Relaxed structures: Ta2Co2AlSb

One point defect at a time was put into Ta2Co2AlSb: Al vacancy; Co vacancy. The perfect cell has 24 atoms. Its lattice was held, and the atoms relaxed.

A neutral Al vacancy in Ta2Co2AlSb (I-42d), 24-atom cell, relaxed in r2SCAN:
23
Lattice="-2.9088 2.9088 5.815 2.9088 -2.9088 5.815 5.8176 5.8176 0" pbc="T T T"
Al 0.006 0.004 0.005
Ta 5.83 5.804 2.839
Al 5.818 2.909 2.913
Ta 2.923 2.916 2.984
Sb 2.909 5.818 2.952
Co 1.508 1.421 4.378
Co 4.374 4.333 4.365
Ta 0 2.909 5.642
Sb -0.001 0.007 5.82
Al 2.903 2.905 5.82
Ta 5.818 2.909 5.775
Sb 0.001 5.81 5.82
Ta 2.909 0 5.921
Ta 2.909 5.818 5.891
Co 4.379 1.485 7.268
Co 7.256 4.332 7.268
Co 1.481 4.362 7.253
Co 4.336 7.273 7.253
Sb 0 2.909 8.662
Ta 2.896 2.923 8.654
Ta 5.803 5.811 8.799
Co 1.401 1.488 10.193
Co 4.353 4.394 10.18

A neutral Al vacancy in Ta2Co2AlSb (I-42d), 24-atom cell, relaxed in PBEsol:
23
Lattice="-2.897 2.897 5.7902 2.897 -2.897 5.7902 5.794 5.794 0" pbc="T T T"
Al 0.004 0.003 0.004
Ta 0.012 -0.008 2.831
Al 5.794 2.897 2.9
Sb 2.897 5.794 2.937
Ta 2.905 2.904 2.966
Co 4.355 4.317 4.346
Co 1.499 1.416 4.359
Ta 0 2.897 5.626
Sb -0.002 0.006 5.794
Al 2.893 2.894 5.794
Ta 5.794 2.897 5.754
Sb 0.002 5.788 5.794
Ta 2.897 0 5.895
Ta 2.897 5.794 5.861
Co 4.359 1.476 7.238
Co 1.473 4.344 7.222
Co 7.229 4.318 7.238
Co 4.321 7.244 7.222
Sb 0 2.897 8.628
Ta 2.885 2.905 8.621
Ta 5.786 5.787 8.756
Co 1.398 1.481 10.149
Co 4.336 4.374 10.136

A neutral Co vacancy in Ta2Co2AlSb (I-42d), 24-atom cell, relaxed in r2SCAN:
23
Lattice="-2.9088 2.9088 5.815 2.9088 -2.9088 5.815 5.8176 5.8176 0" pbc="T T T"
Sb 2.9 2.886 0.04
Sb 2.892 0.015 2.899
Ta 0.04 0.05 2.863
Al 5.785 2.92 2.899
Sb 2.916 5.799 2.901
Ta 2.818 2.849 3.108
Co 4.352 4.329 4.354
Ta 0.097 2.854 5.617
Ta 5.836 2.9 5.732
Sb 0.015 0.017 5.791
Ta 2.871 0.063 5.824
Al -2.873 2.925 5.821
Al 2.947 2.936 5.87
Ta 2.906 5.825 5.884
Co 1.488 -1.465 7.266
Co 4.336 1.435 7.28
Co 1.479 4.352 7.266
Co 4.33 7.271 7.262
Al 2.874 0.021 8.671
Ta 2.905 2.912 8.681
Ta 5.799 5.814 8.804
Co 1.465 1.432 10.186
Co 4.359 4.382 10.181

A neutral Co vacancy in Ta2Co2AlSb (I-42d), 24-atom cell, relaxed in PBEsol:
23
Lattice="-2.897 2.897 5.7902 2.897 -2.897 5.7902 5.794 5.794 0" pbc="T T T"
Sb 2.889 2.875 0.04
Sb 2.877 0.015 2.892
Ta 0.04 0.051 2.855
Al 5.764 2.908 2.887
Sb 2.903 5.776 2.889
Ta 2.81 2.838 3.085
Co 4.333 4.312 4.336
Ta 0.093 2.844 5.604
Ta 5.81 2.89 5.713
Sb 0.019 0.019 5.76
Ta 2.859 0.062 5.795
Al -2.863 2.912 5.795
Al 2.931 2.919 5.843
Ta 2.896 5.799 5.854
Co 1.48 -1.457 7.234
Co 4.32 1.429 7.25
Co 1.469 4.333 7.237
Co 4.318 7.243 7.229
Al 2.865 0.017 8.637
Ta 2.892 2.899 8.648
Ta 5.777 5.791 8.758
Co 1.46 1.427 10.141
Co 4.342 4.363 10.138
